Magnetic moments of FeMn2ReO6 (P21/c)

The starting structure is Materials Project mp-1105179.

Method
VASP relaxed the atoms and the lattice in PBE+U, with PBE PAW potentials (O, Mn_pv, Fe_pv, Re), a 520 eV cutoff, Gaussian smearing of 0.05 eV, U = 3.9 eV on Mn d, U = 5.3 eV on Fe d and 4×4×3 k-points along the computed cell's own vectors. r2SCAN was run once at that geometry, with no U, from the same starting spins. The spins are collinear and spin–orbit coupling is left out, so no moment has an orbital part. An atom's moment is the part within a sphere round it, so the atoms' moments needn't add up to the cell's. In a test, such moments on V to Ni lay typically 0.2 to 0.4 μB from measured ordered moments. In a test, a search of spin orders like the one below ended with antiparallel spins for three in four known antiferromagnets, and with parallel ones for seven in eight ferromagnets.

Computing times, on virtual CPUs of a shared server
Method | k-points | Work | Runs | Total CPU time
PBE+U (VASP) | 4×4×3 | 1 cell of 20 atoms, relaxed | 7 | 6.8 h
r2SCAN (VASP) | 4×4×3 | 1 cell of 20 atoms, fixed geometry | 1 | 2.2 h
A total includes any relaxation, mostly from another method's geometry, and further runs for band edges, spin states, other properties or references, whose cells and meshes can differ.

In a metal, r2SCAN tends to overstate moments. The PBE+U formation energy is against the pure elements, each relaxed by the same method but with no U on Mn or Fe. It includes the fitted corrections of Wang et al. (2021) that the Materials Project uses: −0.687 eV for each O, −1.668 eV for each Mn and −2.256 eV for each Fe. In a test on known compounds, such values lay typically 0.05 eV per atom from measured enthalpies, and over 0.18 in one case of ten. It doesn't show whether the crystal is stable against other compounds.

Structure
The crystal is monoclinic (P21/c). Its 20-atom cell in fractional coordinates:
a, b, c = 5.293, 5.418, 7.837 Å; α, β, γ = 90°, 90.05°, 90°
O 0.831 0.7944 0.4211
O 0.331 0.7056 0.9211
O 0.169 0.2056 0.5789
O 0.669 0.2944 0.0789
O 0.8087 0.8172 0.0553
O 0.3087 0.6828 0.5553
O 0.1913 0.1828 0.9447
O 0.6913 0.3172 0.4447
O 0.375 0.9293 0.2291
O 0.875 0.5707 0.7291
O 0.625 0.0707 0.7709
O 0.125 0.4293 0.2709
Mn 0.9892 0.0501 0.2421
Mn 0.4892 0.4499 0.7421
Mn 0.0108 0.9499 0.7579
Mn 0.5108 0.5501 0.2579
Fe 0 0.5 0
Fe 0.5 0 0.5
Re 0 0.5 0.5
Re 0.5 0 0

Spin moments in μB, in the same order of atoms:
PBE+U: −0.01 0.01 −0.01 0.01 0.01 −0.01 0.01 −0.01 0.01 −0.01 0.01 −0.01 4.59 −4.59 4.59 −4.59 −3.71 3.71 −0.67 0.67
r2SCAN: 0.04 −0.04 0.04 −0.04 −0.03 0.03 −0.03 0.03 0.06 −0.06 0.06 −0.06 4.47 −4.47 4.47 −4.47 −3.81 3.81 −1.10 1.11

Results
Net spin moment of the 20-atom cell: PBE+U gives 0.00 μB, r2SCAN gives 0.01 μB
Formation energy: PBE+U gives −1.898 eV/atom
Volume: PBE+U gives 11.24 Å³ per atom

In PBE+U the state given has antiparallel spins that cancel, and no gap or one of under 0.1 eV. Its spins started with sizes of 5 μB on Mn and 5 μB on Fe. The crystal was first relaxed from a start with parallel spins, and two other patterns of signs were then tried at that geometry. The lower lay 52 meV per atom of Fe or Mn below the first state, so it was relaxed in its turn and is the one given. The first had parallel spins, with a net moment of 28.06 μB for this cell. An order that wasn't tried may lie lower. The relaxation kept the symmetry of the atoms and their starting spins. Any distortions of under 0.02 Å were then averaged out. The crystal started in the space group P-1 and ended in P21/c. That change may belong to this one state at 0 K, and need not be seen in a sample.

Experiment
The measured ordered moment of Fe is 4.86 μB at 2 K (McNally et al., 2020; it includes the orbital moment). The measured ordered moment of Mn is 3.84 μB at 2 K (McNally et al., 2020; it includes the orbital moment). The measured saturation moment per atom is 0.5 μB (Arévalo-López et al., 2015; it includes the orbital moment).